LiTePSe (R3m)

This crystal was modelled from CuTeAsSe (R3m) by replacing As by P, then replacing Cu by Li.

Method
r2SCAN: meta-GGA DFT (VASP), gave the structure
HSE06: hybrid DFT (VASP), at the r2SCAN geometry
PBEsol: plane-wave DFT (ABINIT), relaxed for itself

Computing times, on virtual CPUs of a shared Intel Xeon server
Method | k-points | One run
r2SCAN (VASP) | 8×8×8 | not given
r2SCAN (GPAW) | 8×8×8 | 3 min on 4 CPUs
PBEsol (ABINIT) | 8×8×8 | not given
SCAN+rVV10 (VASP) | 8×8×8 | not given
mBJ (VASP) | 8×8×8 | not given
HSEsol (VASP) | 4×4×4 | not given
HSE06 (VASP) | 4×4×4 | not given
RPA@r2SCAN (VASP) | n/a | not given
One run is the wall time to compute the 4-atom cell from scratch, at fixed geometry with those k-points, plus any analysis of its bands, orbitals and charges, which differs between methods. Semilocal runs correct the energies, forces and stresses of HSE06 (VASP) for a coarse k-mesh, and a single run's time leaves them out. The RPA's time for a cell covers about twenty starts of its program, on the primitive cell and several k-meshes, which count as one run.

A machine-learned potential finds that this structure, once disturbed, distorts and gains at least 73 meV per atom. Spin-orbit coupling is left out of the properties listed below, though the crystal holds Te. The formation energy's elemental references include orthorhombic P. The HSE06 k-mesh is coarse, which can put its gap about 0.1 eV off.

Properties
Property | r2SCAN | HSE06 | PBEsol
Band gap (eV) | 0.26 | 0.36 | 0.10
Formation energy (eV/atom) | −0.279 | n/a | −0.208
Volume per atom (Å³) | 26.60 | n/a | 25.67
Harmonic-mean electron mass (m_e) | n/a | 0.073 | n/a
Harmonic-mean hole mass (m_e) | n/a | 0.06 | n/a

The r2SCAN gap is so narrow that the bands may be crossed or inverted.

Stability
At 0 K, the machine-learned potential PET-MAD-S 1.6 finds it unstable, with imaginary vibration at the zone centre (down to 115i cm⁻¹). The RPA's numerical error is about 5 meV per atom in a crystal with a clear gap and 15 in one without, or at times three times that, so it doesn't resolve smaller differences. In RPA@r2SCAN (VASP), at the r2SCAN geometry, this crystal's formation energy from the elements is −0.247 eV/atom.

Structure
data_LiTePSe
_symmetry_space_group_name_H-M 'R3m'
_symmetry_Int_Tables_number 160
_cell_length_a 4.45
_cell_length_b 4.45
_cell_length_c 18.61
_cell_angle_alpha 90
_cell_angle_beta 90
_cell_angle_gamma 120
loop_
_atom_site_label
_atom_site_fract_x
_atom_site_fract_y
_atom_site_fract_z
Li1 0 0 0.0009
P1 0 0 0.4964
Se1 0 0 0.1391
Te1 0 0 0.6267

Li has 1 Se at 2.57 and 3 Te at 2.68 Å.